IrNi2GeSi2 (Pm)

This crystal was built from CoNi2GeSi2 (Pm; itself made from NiSi by substitution) by replacing Co by Ir.

Method
The geometry is from PBEsol (VASP, 500 eV cutoff) under symmetry constraints. Values from the machine-learned potential PET-OMat-S follow a separate relaxation.

Computing times, on virtual CPUs of a shared server
Method | k-points | One run
PBEsol (VASP) | 7×10×4 | 2.6 min on 8 CPUs
SCAN (VASP) | 7×10×4 | 8.9 min on 8 CPUs
PET-OMat-S | n/a | under 1 s on 1 CPU
One run is the wall time to compute the 12-atom cell from scratch, at fixed geometry with those k-points, plus any analysis of its bands, orbitals and charges, which differs between methods.

The density of states is a broadened average over interpolated bands, and can be 20% or more from the value at the Fermi level itself. The properties listed below are for a state with no moment on Ni.

Structure
The crystal is monoclinic (Pm). Its primitive cell in fractional coordinates:
a, b, c = 4.865, 3.371, 9.228 Å; α, β, γ = 90°, 89.93°, 90°
Si 0.1608 0 0.0051
Si 0.8501 0.5 0.1645
Si 0.1675 0 0.3287
Si 0.16 0 0.6645
Ir 0.6574 0 0.3218
Ir 0.3375 0.5 0.8328
Ni 0.6676 0 0.0186
Ni 0.329 0.5 0.1572
Ni 0.3327 0.5 0.509
Ni 0.6625 0 0.6584
Ge 0.8432 0.5 0.5015
Ge 0.8318 0.5 0.8379

Stability
At 0 K, PET-OMat-S finds it unstable, with imaginary vibration in a supercell of 48 atoms (down to 39i cm⁻¹).

Properties
Formation energy (eV/atom): PBEsol gives −0.468, PET-OMat-S gives −0.376
Volume per atom (Å³): PBEsol gives 12.61, PET-OMat-S gives 13.04
Bulk modulus (GPa): PET-OMat-S gives 173
Density of states within 0.4 eV of E_F (states/eV per atom): PBEsol gives 0.21

It has no band gap in PBEsol.